Relaxed structures: Ga2Al2AsSb3

In Ga2Al2AsSb3, one Sb atom in 18 (site 4 of 6) was replaced by P or Bi. All runs used one cell of 48 atoms, in which the atoms and the lattice relaxed.

Ga2Al2AsSb3 (Cm), relaxed in r2SCAN:
{"group": "Cm", "cell": {"a": 7.408, "b": 4.278, "c": 28.02, "beta": 95.04}, "sites": [["Al", "2a", 0.1262, 0, 0.3787], ["Al", "2a", 0.3739, 0, 0.1217], ["Al", "2a", 0.3786, 0.5, 0.6359], ["Al", "2a", 0.4975, 0.5, 0.9924], ["As", "2a", 0.2794, 0, 0.8384], ["As", "2a", 0.408, 0.5, 0.724], ["Ga", "2a", 0.0026, 0.5, 0.5076], ["Ga", "2a", 0.1213, 0.5, 0.8638], ["Ga", "2a", 0.2502, 0, 0.7504], ["Ga", "2a", 0.2502, 0.5, 0.2504], ["Sb", "2a", 0.0294, 0, 0.0882], ["Sb", "2a", 0.0341, 0.5, 0.6022], ["Sb", "2a", 0.1531, 0.5, 0.9593], ["Sb", "2a", 0.1581, 0, 0.4743], ["Sb", "2a", 0.2817, 0.5, 0.3453], ["Sb", "2a", 0.4058, 0, 0.2174]]}

Ga2Al2AsSb3 (Cm), relaxed in PBEsol:
{"group": "Cm", "cell": {"a": 7.386, "b": 4.266, "c": 27.941, "beta": 95.03}, "sites": [["Al", "2a", 0.1263, 0, 0.3789], ["Al", "2a", 0.3739, 0, 0.1215], ["Al", "2a", 0.3789, 0.5, 0.6366], ["Al", "2a", 0.4973, 0.5, 0.992], ["As", "2a", 0.2795, 0, 0.8386], ["As", "2a", 0.4083, 0.5, 0.7248], ["Ga", "2a", 0.0027, 0.5, 0.508], ["Ga", "2a", 0.121, 0.5, 0.863], ["Ga", "2a", 0.2501, 0, 0.7503], ["Ga", "2a", 0.2502, 0.5, 0.2503], ["Sb", "2a", 0.0293, 0, 0.0879], ["Sb", "2a", 0.0341, 0.5, 0.6024], ["Sb", "2a", 0.1529, 0.5, 0.9587], ["Sb", "2a", 0.1581, 0, 0.4745], ["Sb", "2a", 0.2817, 0.5, 0.3451], ["Sb", "2a", 0.4058, 0, 0.2172]]}

Ga2Al2AsSb3 (started in Cm), relaxed in HSE06:
{"group": "R3m", "cell": {"a": 4.276, "c": 83.765}, "sites": [["Al", "3a", 0, 0, 0.0023], ["Al", "3a", 0, 0, 0.1217], ["Al", "3a", 0, 0, 0.626], ["Al", "3a", 0, 0, 0.8738], ["As", "3a", 0, 0, 0.0922], ["As", "3a", 0, 0, 0.7206], ["Ga", "3a", 0, 0, 0.2499], ["Ga", "3a", 0, 0, 0.3785], ["Ga", "3a", 0, 0, 0.4977], ["Ga", "3a", 0, 0, 0.7501], ["Sb", "3a", 0, 0, 0.2182], ["Sb", "3a", 0, 0, 0.3467], ["Sb", "3a", 0, 0, 0.4661], ["Sb", "3a", 0, 0, 0.5942], ["Sb", "3a", 0, 0, 0.842], ["Sb", "3a", 0, 0, 0.9705]]}

Ga2Al2AsSb3 (Cm), relaxed in HISS+SOC:
{"group": "Cm", "cell": {"a": 7.362, "b": 4.251, "c": 27.884, "beta": 95.05}, "sites": [["Al", "2a", 0.1262, 0, 0.3787], ["Al", "2a", 0.374, 0, 0.1221], ["Al", "2a", 0.3784, 0.5, 0.6353], ["Al", "2a", 0.4976, 0.5, 0.9928], ["As", "2a", 0.2794, 0, 0.8382], ["As", "2a", 0.4079, 0.5, 0.7237], ["Ga", "2a", 0.0024, 0.5, 0.5071], ["Ga", "2a", 0.1215, 0.5, 0.8644], ["Ga", "2a", 0.25, 0, 0.75], ["Ga", "2a", 0.2502, 0.5, 0.2505], ["Sb", "2a", 0.0295, 0, 0.0885], ["Sb", "2a", 0.0339, 0.5, 0.6018], ["Sb", "2a", 0.1532, 0.5, 0.9595], ["Sb", "2a", 0.1581, 0, 0.4743], ["Sb", "2a", 0.2817, 0.5, 0.3453], ["Sb", "2a", 0.4059, 0, 0.2177]]}

P substituting for Sb (site 4 of 6) in Ga2Al2AsSb3 (Cm), 1 in 18, relaxed in r2SCAN:
48
Lattice="6.3799 -3.6834 0.0012 0.001 7.3687 -0.0006 -2.1228 1.2256 27.7714" pbc="T T T"
Al -0.004 0.002 0.167
Al 4.258 0.003 0.166
Al 2.128 3.68 0.165
Sb 2.128 -1.228 1.096
Sb 0.001 2.456 1.109
Sb 4.254 2.456 1.11
Ga 2.127 -1.228 3.758
Ga 0.001 2.456 3.766
Ga 4.254 2.456 3.767
As 4.254 -2.456 4.496
As 2.127 1.226 4.496
As 0.002 4.914 4.495
Ga 4.255 -2.457 6.956
Ga 2.126 1.226 6.956
Ga 0.002 4.915 6.955
As 0.001 0 7.707
As 4.255 0 7.691
As 2.128 3.683 7.691
Al 0.001 -0.001 10.174
Al 4.255 0 10.151
Al 2.128 3.684 10.15
Sb 2.137 -1.234 11.102
Sb 0.002 2.465 11.103
Sb 4.248 2.451 11.103
Ga 2.135 -1.233 13.746
Ga 0.002 2.464 13.746
Ga 4.248 2.452 13.746
Sb 4.275 -2.468 14.68
Sb 2.11 1.216 14.679
Sb 0.003 4.934 14.679
Al 1.965 1.132 17.35
Al 0.003 5.101 17.349
Al 4.42 -2.552 17.351
P 0.003 -0.002 18.174
Sb 4.256 -0.001 18.161
Sb 2.13 3.683 18.16
Ga 0.003 -0.001 20.598
Ga 4.256 -0.001 20.786
Ga 2.13 3.683 20.786
Sb 2.101 -1.213 21.653
Sb 0.003 2.421 21.653
Sb 4.286 2.472 21.653
Al 2.11 -1.218 24.32
Al 0.003 2.431 24.32
Al 4.277 2.467 24.32
Sb 4.243 -2.45 25.27
Sb 2.144 1.234 25.268
Sb 0.004 4.895 25.268

P substituting for Sb (site 4 of 6) in Ga2Al2AsSb3 (Cm), 1 in 18, relaxed in PBEsol:
48
Lattice="6.3608 -3.6724 0.002 0.002 7.3484 -0.001 -2.1139 1.2205 27.7018" pbc="T T T"
Al -0.005 0.003 0.179
Al 4.246 0.004 0.178
Al 2.122 3.669 0.177
Sb 2.121 -1.225 1.109
Sb 0.001 2.45 1.125
Sb 4.242 2.45 1.126
Ga 2.122 -1.225 3.772
Ga 0.001 2.45 3.783
Ga 4.242 2.45 3.784
As 4.242 -2.449 4.476
As 2.121 1.223 4.475
As 0.003 4.9 4.474
Ga 4.243 -2.45 6.931
Ga 2.12 1.222 6.93
Ga 0.004 4.902 6.929
As 4.244 0.001 7.648
As 2.123 3.673 7.648
As 0.001 -0.001 7.669
Al 0.002 -0.001 10.129
Al 4.243 0 10.101
Al 2.124 3.673 10.1
Sb 2.133 -1.231 11.073
Sb 4.235 2.443 11.074
Sb 0.004 2.459 11.073
Ga 2.132 -1.231 13.701
Ga 4.235 2.444 13.702
Ga 0.003 2.459 13.701
Sb 4.264 -2.462 14.646
Sb 2.104 1.211 14.644
Sb 0.005 4.921 14.643
Al 4.41 -2.546 17.309
Al 1.96 1.127 17.307
Al 0.006 5.088 17.306
P 0.005 -0.003 18.134
Sb 4.246 -0.001 18.116
Sb 2.126 3.672 18.115
Ga 0.004 -0.003 20.545
Ga 4.246 -0.001 20.736
Ga 2.126 3.672 20.735
Sb 2.095 -1.209 21.602
Sb 0.006 2.411 21.602
Sb 4.278 2.466 21.603
Al 2.104 -1.215 24.264
Al 0.006 2.421 24.264
Al 4.269 2.461 24.265
Sb 4.231 -2.443 25.216
Sb 2.143 1.231 25.214
Sb 0.007 4.877 25.213

P substituting for Sb (site 4 of 6) in Ga2Al2AsSb3 (Cm), 1 in 18, relaxed in HSE06:
48
Lattice="6.3806 -3.6838 -0.0001 0 7.3676 0.0001 -2.1272 1.2282 27.7844" pbc="T T T"
Al -0.004 0.002 0.155
Al 4.258 0.002 0.154
Al 2.127 3.679 0.154
Sb 2.127 -1.228 1.084
Sb 0 2.456 1.097
Sb 4.253 2.456 1.097
Ga 2.127 -1.228 3.748
Ga 0 2.456 3.756
Ga 4.253 2.456 3.756
As 4.254 -2.456 4.495
As 2.126 1.227 4.495
As 0.001 4.913 4.495
Ga 4.255 -2.456 6.965
Ga 2.125 1.226 6.965
Ga 0.001 4.915 6.965
As -0.001 0 7.718
As 4.254 0 7.702
As 2.127 3.683 7.703
Al 0 0 10.188
Al 4.254 0 10.166
Al 2.127 3.684 10.166
Sb 2.135 -1.232 11.112
Sb 0 2.465 11.113
Sb 4.246 2.451 11.113
Ga 2.134 -1.232 13.76
Ga 0 2.465 13.76
Ga 4.246 2.451 13.76
Sb 4.273 -2.467 14.691
Sb 2.107 1.217 14.691
Sb 0 4.934 14.691
Al 4.416 -2.55 17.358
Al 1.964 1.134 17.358
Al 0 5.1 17.358
P 0 0 18.181
Sb 4.253 0 18.169
Sb 2.127 3.684 18.169
Ga 0 0 20.609
Ga 4.254 0 20.798
Ga 2.127 3.684 20.798
Sb 2.098 -1.211 21.664
Sb 0 2.423 21.664
Sb 4.282 2.473 21.664
Al 2.107 -1.216 24.328
Al 0 2.433 24.328
Al 4.273 2.468 24.328
Sb 4.24 -2.448 25.274
Sb 2.14 1.236 25.273
Sb 0 4.896 25.273

P substituting for Sb (site 4 of 6) in Ga2Al2AsSb3 (Cm), 1 in 18, relaxed in HISS+SOC:
48
Lattice="6.3444 -3.663 0 0 7.326 0 -2.115 1.2211 27.6391" pbc="T T T"
Al -0.004 0.002 0.162
Al 4.234 0.002 0.161
Al 2.115 3.658 0.161
Sb 2.115 -1.221 1.091
Sb 0 2.442 1.103
Sb 4.229 2.442 1.103
Ga 2.115 -1.221 3.736
Ga 0 2.442 3.744
Ga 4.229 2.442 3.744
As 4.23 -2.442 4.475
As 2.114 1.22 4.475
As 0.001 4.886 4.475
Ga 4.231 -2.443 6.925
Ga 2.113 1.219 6.926
Ga 0.001 4.887 6.926
As 0 0 7.672
As 4.23 0 7.656
As 2.115 3.663 7.656
Al 0 0 10.132
Al 4.23 0 10.109
Al 2.115 3.663 10.109
Sb 2.123 -1.226 11.056
Sb 4.222 2.437 11.056
Sb 0 2.451 11.056
Ga 2.123 -1.226 13.685
Ga 4.221 2.437 13.685
Ga 0 2.452 13.685
Sb 4.249 -2.453 14.607
Sb 2.095 1.21 14.606
Sb 0 4.907 14.606
Al 4.391 -2.535 17.265
Al 1.953 1.128 17.264
Al 0 5.07 17.264
P 0 0 18.088
Sb 4.23 0 18.075
Sb 2.115 3.663 18.075
Ga 0 0 20.499
Ga 4.23 0 20.686
Ga 2.115 3.663 20.686
Sb 2.086 -1.204 21.544
Sb 0 2.409 21.544
Sb 4.258 2.459 21.544
Al 2.095 -1.209 24.199
Al 0 2.419 24.199
Al 4.249 2.454 24.199
Sb 4.216 -2.434 25.145
Sb 2.128 1.229 25.144
Sb 0 4.869 25.144

Bi substituting for Sb (site 4 of 6) in Ga2Al2AsSb3 (Cm), 1 in 18, relaxed in r2SCAN:
48
Lattice="6.421 -3.7071 0.0016 0.004 7.4212 -0.0008 -2.1351 1.2327 27.9455" pbc="T T T"
Al 0.001 0 0.227
Al 4.28 0.002 0.228
Al 2.142 3.713 0.227
Sb 0.002 2.473 1.146
Sb 4.284 2.476 1.146
Sb 2.141 -1.236 1.15
Ga 2.141 -1.236 3.817
Ga 0.002 2.473 3.814
Ga 4.284 2.476 3.815
As 4.282 -2.472 4.512
As 2.143 1.238 4.511
As 0.004 4.946 4.51
Ga 4.282 -2.472 6.969
Ga 2.144 1.238 6.968
Ga 0.004 4.946 6.968
As 0.003 -0.001 7.701
As 4.284 0.001 7.706
As 2.145 3.711 7.705
Al 0.002 -0.001 10.158
Al 4.284 0.001 10.165
Al 2.145 3.711 10.164
Sb 2.142 -1.237 11.1
Sb 0.005 2.469 11.099
Sb 4.289 2.475 11.099
Ga 2.14 -1.236 13.741
Ga 0.003 2.471 13.74
Ga 4.287 2.476 13.741
Sb 4.281 -2.472 14.67
Sb 2.151 1.238 14.669
Sb 0.007 4.939 14.668
Al 4.241 -2.449 17.336
Al 2.185 1.261 17.335
Al 0.004 4.899 17.334
Bi 0.004 -0.003 18.295
Sb 4.286 -0.001 18.305
Sb 2.147 3.71 18.305
Ga 0.002 -0.001 21.008
Ga 4.284 0.001 20.961
Ga 2.145 3.711 20.96
Sb 2.152 -1.242 21.893
Sb 0.005 2.481 21.892
Sb 4.279 2.469 21.893
Al 2.149 -1.241 24.566
Al 0.005 2.478 24.566
Al 4.282 2.471 24.566
Sb 4.289 -2.476 25.498
Sb 2.143 1.233 25.497
Sb 0.007 4.949 25.496

Bi substituting for Sb (site 4 of 6) in Ga2Al2AsSb3 (Cm), 1 in 18, relaxed in PBEsol:
48
Lattice="6.4017 -3.696 0.002 0.0034 7.398 -0.001 -2.1274 1.2282 27.8812" pbc="T T T"
Al 0.001 0 0.235
Al 4.267 0.002 0.236
Al 2.136 3.702 0.235
Sb 2.134 -1.232 1.161
Sb 0.001 2.466 1.156
Sb 4.271 2.468 1.157
Ga 2.134 -1.232 3.825
Ga 0.002 2.465 3.821
Ga 4.271 2.468 3.822
As 4.269 -2.465 4.504
As 2.137 1.234 4.503
As 0.003 4.931 4.502
Ga 4.269 -2.465 6.964
Ga 2.137 1.234 6.963
Ga 0.004 4.93 6.962
As 0.003 -0.002 7.663
As 4.271 0 7.669
As 2.139 3.699 7.668
Al 0.002 -0.001 10.114
Al 4.271 0.001 10.122
Al 2.139 3.699 10.121
Sb 2.135 -1.233 11.069
Sb 0.005 2.461 11.067
Sb 4.277 2.467 11.068
Ga 2.134 -1.232 13.696
Ga 0.004 2.462 13.695
Ga 4.275 2.468 13.696
Sb 4.268 -2.464 14.63
Sb 2.145 1.234 14.629
Sb 0.007 4.923 14.628
Al 4.228 -2.441 17.287
Al 2.181 1.257 17.286
Al 0.005 4.881 17.285
Bi 0.005 -0.003 18.257
Sb 4.274 -0.001 18.269
Sb 2.141 3.697 18.268
Ga 4.272 0 20.915
Ga 2.14 3.698 20.914
Ga 0.003 -0.002 20.963
Sb 2.147 -1.24 21.847
Sb 0.006 2.473 21.846
Sb 4.267 2.46 21.847
Al 2.144 -1.238 24.515
Al 0.006 2.47 24.513
Al 4.269 2.462 24.514
Sb 4.278 -2.47 25.446
Sb 2.137 1.228 25.446
Sb 0.008 4.933 25.445

Bi substituting for Sb (site 4 of 6) in Ga2Al2AsSb3 (Cm), 1 in 18, relaxed in HSE06:
48
Lattice="6.422 -3.7077 -0.0001 0.0001 7.4156 0 -2.1409 1.236 27.9592" pbc="T T T"
Al 0.001 -0.001 0.2
Al 4.28 -0.001 0.2
Al 2.141 3.709 0.2
Sb 2.141 -1.236 1.126
Sb 0 2.472 1.123
Sb 4.281 2.472 1.123
Ga 2.141 -1.236 3.786
Ga 0 2.472 3.784
Ga 4.281 2.472 3.784
As 4.281 -2.472 4.523
As 2.141 1.236 4.523
As 0 4.943 4.523
Ga 4.281 -2.472 6.993
Ga 2.141 1.236 6.993
Ga 0 4.943 6.993
As 0 0 7.725
As 4.281 0 7.729
As 2.141 3.708 7.729
Al 0 0 10.191
Al 4.281 0 10.196
Al 2.141 3.708 10.196
Sb 2.139 -1.235 11.118
Sb 0 2.47 11.118
Sb 4.283 2.473 11.118
Ga 2.139 -1.235 13.77
Ga 0 2.47 13.77
Ga 4.283 2.473 13.77
Sb 4.277 -2.469 14.685
Sb 2.145 1.238 14.685
Sb 0 4.939 14.685
Al 4.241 -2.449 17.351
Al 2.18 1.259 17.351
Al 0 4.898 17.352
Bi 0 0 18.298
Sb 4.281 0 18.308
Sb 2.141 3.708 18.308
Ga 0 0 21.01
Ga 4.281 0 20.965
Ga 2.141 3.708 20.965
Sb 2.148 -1.24 21.895
Sb 0 2.48 21.895
Sb 4.274 2.468 21.895
Al 2.145 -1.239 24.561
Al 0 2.478 24.561
Al 4.276 2.469 24.561
Sb 4.284 -2.474 25.492
Sb 2.137 1.234 25.492
Sb 0 4.948 25.492

Bi substituting for Sb (site 4 of 6) in Ga2Al2AsSb3 (Cm), 1 in 18, relaxed in HISS+SOC:
48
Lattice="6.3829 -3.6851 0.0003 0.0013 7.3725 -0.0001 -2.1268 1.2279 27.8109" pbc="T T T"
Al 0.001 -0.001 0.206
Al 4.255 0 0.207
Al 2.129 3.688 0.206
Sb 2.128 -1.229 1.132
Sb 0.001 2.457 1.129
Sb 4.257 2.458 1.129
Ga 2.127 -1.228 3.774
Ga 0 2.458 3.772
Ga 4.256 2.458 3.772
As 4.255 -2.457 4.501
As 2.128 1.23 4.501
As 0.001 4.915 4.501
Ga 4.255 -2.457 6.952
Ga 2.128 1.23 6.951
Ga 0 4.914 6.951
As 0 0 7.679
As 4.256 0.001 7.682
As 2.129 3.687 7.682
Al 0 0 10.133
Al 4.256 0.001 10.139
Al 2.129 3.687 10.138
Sb 2.126 -1.228 11.062
Sb 0.001 2.455 11.061
Sb 4.259 2.459 11.061
Ga 2.126 -1.227 13.694
Ga 0 2.456 13.693
Ga 4.258 2.459 13.694
Sb 4.252 -2.455 14.602
Sb 2.133 1.231 14.601
Sb 0.002 4.91 14.601
Al 4.218 -2.435 17.258
Al 2.166 1.251 17.258
Al 0.001 4.871 17.258
Bi 0.001 -0.001 18.201
Sb 4.256 0 18.213
Sb 2.129 3.686 18.213
Ga 0 0 20.895
Ga 4.256 0.001 20.852
Ga 2.129 3.686 20.852
Sb 2.135 -1.233 21.772
Sb 0.001 2.465 21.772
Sb 4.25 2.454 21.772
Al 2.133 -1.231 24.429
Al 0.001 2.463 24.429
Al 4.252 2.455 24.429
Sb 4.259 -2.459 25.36
Sb 2.126 1.227 25.36
Sb 0.002 4.918 25.36
